Relaxed structures: Ti3Sn

In Ti3Sn, every Ti atom was replaced by Mg, Nb, Pd or Pt. Each began in the structure of Ti3Sn, and the atoms and the lattice relaxed within its symmetry.

Nb3Sn (Pm-3m), unstable to distortion according to a learned potential, relaxed in PBE (VASP):
{"group": "Pm-3m", "cell": {"a": 4.221}, "sites": [["Nb", "3c", 0, 0.5, 0.5], ["Sn", "1a", 0, 0, 0]]}

Pt3Sn (Pm-3m), held on the lattice of Ti3Sn, relaxed in PBE (VASP):
{"group": "Pm-3m", "cell": {"a": 4.164}, "sites": [["Pt", "3c", 0, 0.5, 0.5], ["Sn", "1a", 0, 0, 0]]}
